La6ZnCd3 (Amm2)

This crystal was built from La3Zn2 (I4/mmm) by replacing 75% of the Zn by Cd in an ordered pattern.

How was it computed?
The DFT code relaxed the cell in r2SCAN, with the DFT code's soft PAW datasets, plane waves to 500 eV, Gaussian smearing of 0.1 eV. A copy was also relaxed with PBEsol.

Computing times, on virtual CPUs of a shared AMD EPYC server
Method | k-points | One run
r2SCAN | 7×7×7 | 2.3 min on 2 CPUs
PBEsol | 7×7×7 | 2.9 min on 1 CPU
r2SCAN+SOC | 7×7×7 | 2.4 min on 6 CPUs
One run is the wall time to compute the 10-atom cell from scratch, at fixed geometry with those k-points, plus any analysis of its bands, orbitals and charges, which differs between methods.

The density of states is a broadened average over interpolated bands, and can be 20% or more from the value at the Fermi level itself.

Where are the atoms?
The crystal is orthorhombic (Amm2). Its primitive cell in POSCAR format:
La6ZnCd3
1.0
3.9137 3.9137 0
3.9165 -3.9165 0
-1.9569 -1.9569 -10.0509
Cd Zn La
3 1 6
Direct
0.5974 0 0.1949
0.097 0.5 0.194
0.4025 0 0.805
0.8998 0.5 0.7997
0.9949 0 0.9897
0.4981 0.5 0.9962
0.8119 0 0.6238
0.3167 0.5 0.6334
0.6939 0.5 0.3878
0.1877 0 0.3754

What does the calculation predict?
Formation energy (eV/atom): r2SCAN gives −0.276, PBEsol gives −0.231
Volume per atom (Å³): r2SCAN gives 30.81, PBEsol gives 28.65
Bulk modulus (GPa): PBEsol gives 37
Density of states within 0.4 eV of E_F (states/eV per atom): r2SCAN gives 1.08, PBEsol gives 1.05
Shear modulus (GPa): PBEsol gives 19
Debye temperature from elasticity (K): PBEsol gives 178

It has no band gap in r2SCAN, and the states at the Fermi level are mainly La d. The machine-learned potential PET-OMAD-S has no result, as it relaxes the crystal to another structure.

What is known of its stability?
At 0 K, r2SCAN finds no imaginary vibration at the zone centre. Its r2SCAN energy of mixing from La3Zn2 and La3Cd2 in the I4/mmm structure is +10 meV/atom.